Relaxed structures: ZnSe

Biaxial strain was applied to ZnSe in the (001) plane. Positive strain is tensile. The atoms and the rest of the lattice relaxed, so that the only stress is the imposed one.

ZnSe (F-43m), -0.5% biaxial strain in the (001) plane, relaxed in PBE (Quantum ESPRESSO) (doubtful):
{"group": "I-4m2", "cell": {"a": 4.032, "c": 5.764}, "sites": [["Se", "2c", 0, 0.5, 0.25], ["Zn", "2a", 0, 0, 0]]}

ZnSe (F-43m), +0.5% biaxial strain in the (001) plane, relaxed in PBE (Quantum ESPRESSO) (doubtful):
{"group": "I-4m2", "cell": {"a": 4.073, "c": 5.699}, "sites": [["Se", "2c", 0, 0.5, 0.25], ["Zn", "2a", 0, 0, 0]]}

ZnSe (F-43m), +1% biaxial strain in the (001) plane, other dimensions held, relaxed in PBE (Quantum ESPRESSO) (doubtful):
{"group": "I-4m2", "cell": {"a": 4.093, "c": 5.731}, "sites": [["Se", "2d", 0, 0.5, 0.75], ["Zn", "2a", 0, 0, 0]]}
